Tetragonal Sc2P from first principles

Sc2P was derived from Sc2As (P4/nmm) by replacing As by P.

How was it computed?
We optimised the atoms and lattice with plane-wave r2SCAN in our DFT code, keeping the symmetry. For comparison we relaxed it with the hybrid HSE06 (our DFT code).

Computing times, on virtual CPUs of a shared AMD EPYC server
Method | k-points | One run
r2SCAN (our DFT code) | 10×10×5 | 31 s on 1 CPU
r2SCAN+rVV10 (VASP) | 10×10×5 | not given
HSE06 (our DFT code) | 8×8×4 | 80 s on 2 CPUs
One run is the wall time to compute the 6-atom cell from scratch, at fixed geometry with those k-points, plus any analysis of its bands, orbitals and charges, which differs between methods.

The formation energy's elemental references include orthorhombic P. The plasma energy is the unscreened one, from the bands' slopes on the Fermi surface, which was sampled on a fine grid of its own, and not on the k-mesh. It is not the plasmon's energy, which is shifted by transitions between bands. Among metals that have been measured, Drude fits to optical data mostly come within 10% of such values for simple and noble metals. They are up to about 40% lower for transition metals and their compounds, and lower still for strongly correlated ones. The mean over directions is a root mean square, and can be far from the value in any one direction: here the values in the basal plane and along c differ by a factor of up to 2.7. The resistivity is only the part that phonons cause in a perfect, ordered crystal, by the Boltzmann equation with harmonic phonons and no thermal expansion. In tests, half of 74 compounds measured 1.1 to 2 times r2SCAN's value, or 1.2 to 2.1 times PBEsol's, in part from their defects. A quarter measured more, carbides often several times as much, and a few about a third less than was computed. The mean over directions is the inverse of the mean conductivity, and is near a polycrystal's value. HSE06 tends to make a metal's bands too wide and its moments too large, so a GGA is often nearer to measurement.

Where are the atoms?
{"space_group": "P4/nmm (No. 129, origin choice 1)", "abc_angstrom": [3.902, 3.902, 7.292], "angles": [90, 90, 90], "sites": [["Sc", "2a", 0, 0, 0], ["Sc", "2c", 0.5, 0, 0.3573], ["P", "2c", 0, 0.5, 0.2749]]}

What does the calculation predict?
Method | Formation energy (eV/atom) | Volume per atom (Å³) | Resistivity from phonons at 300 K (mean over directions), in μΩ cm | Drude plasma energy (mean over directions), in eV
r2SCAN | −1.177 | 18.50 | 42.0 | 3.14
HSE06 | −1.150 | 18.43 | n/a | n/a

It has no band gap in r2SCAN, and the states at the Fermi level are mainly Sc d. It has none in HSE06 either.

What is known of its stability?
At 0 K, r2SCAN finds no imaginary vibration in a supercell of 108 atoms.